Monoclinic Nb2Mo2S3Se2Te3 from first principles

Nb2Mo2S3Se2Te3 was derived from Mo4S3Se2Te3 (Pm; itself made from Mo2S3Se by substitution) by replacing 50% of the Mo by Nb in an ordered pattern.

The geometry is from PBE+D3(BJ) (VASP, 450 eV cutoff) under symmetry constraints.

Computing times, on virtual CPUs of a shared server
Method | k-points | One run
PBE+D3(BJ) (VASP) | 6×9×3 | not given
SCAN (GPAW) | 6×9×3 | 5.2 min on 8 CPUs
HSE06 (VASP) | 3×5×1 | not given
One run is the wall time to compute the 12-atom cell from scratch, at fixed geometry with those k-points, plus any analysis of its bands, orbitals and charges, which differs between methods.

The density of states is a broadened average over interpolated bands, and can be 20% or more from the value at the Fermi level itself. The formation energy's elemental references include the S8 molecule.

The crystal is monoclinic (Pm). Its primitive cell in POSCAR format:
Nb2Mo2S3Se2Te3
1.0
5.8561 0 -0.2305
0 3.3914 0
-1.1375 0 12.7212
S Se Mo Nb Te
3 2 2 2 3
Direct
0.9768 0 0.8731
0.9037 0 0.6259
0.4265 0 0.369
0.3509 0 0.1146
0.8637 0.5 0.1255
0.2504 0 0.746
0.0716 0 0.2531
0.7965 0.5 0.7489
0.5491 0.5 0.2503
0.4749 0.5 0.8906
0.3988 0.5 0.603
0.9373 0.5 0.3999

Its PBE+D3(BJ) energy of mixing from Mo4S3Se2Te3 and Nb4S3Se2Te3 in the Pm structure is −14 meV/atom.

Property | PBE+D3(BJ)
Formation energy (eV/atom) | −0.739
Volume per atom (Å³) | 20.98
Density of states within 0.4 eV of E_F (states/eV per atom) | 0.43

It has no band gap in PBE+D3(BJ), and the states at the Fermi level are mainly Mo d and Nb d. Local-orbital rev-vdW-DF2 in the program CP2K disagrees on the volume per atom, giving 22.67 Å³.